Relaxed structures: ZrGeTe4

In ZrGeTe4, every Ge atom was replaced by Ti or Pb. Each began in the structure of ZrGeTe4, and the atoms and the lattice relaxed within its symmetry.

ZrGeTe4 (Cmc21), relaxed in PBE+D3(BJ) (GPAW):
{"group": "Cmc2_1", "cell": {"a": 3.957, "b": 15.633, "c": 10.903}, "sites": [["Ge", "4a", 0, 0.2286, 0.0378], ["Te", "4a", 0, 0.0108, 0.7574], ["Te", "4a", 0, 0.099, 0.5367], ["Te", "4a", 0, 0.2809, 0.8006], ["Te", "4a", 0, 0.3843, 0.5011], ["Zr", "4a", 0, 0.3506, 0.2274]]}

ZrTiTe4 (Cmc21), relaxed in PBE+D3(BJ) (GPAW):
{"group": "Cmc2_1", "cell": {"a": 3.686, "b": 14.717, "c": 11.564}, "sites": [["Te", "4a", 0, 0.0238, 0.2771], ["Te", "4a", 0, 0.1323, 0.5414], ["Te", "4a", 0, 0.2768, 0.7846], ["Te", "4a", 0, 0.4072, 0.505], ["Ti", "4a", 0, 0.2274, 0.0035], ["Zr", "4a", 0, 0.3778, 0.2494]]}

ZrPbTe4 (Cmc21), held on the lattice of ZrGeTe4, relaxed in PBE+D3(BJ) (GPAW):
{"group": "Cmc2_1", "cell": {"a": 3.96, "b": 15.628, "c": 10.902}, "sites": [["Pb", "4a", 0, 0.2108, 0.0564], ["Te", "4a", 0, 0.0057, 0.7479], ["Te", "4a", 0, 0.1043, 0.5349], ["Te", "4a", 0, 0.2776, 0.8019], ["Te", "4a", 0, 0.4126, 0.4883], ["Zr", "4a", 0, 0.3562, 0.2316]]}
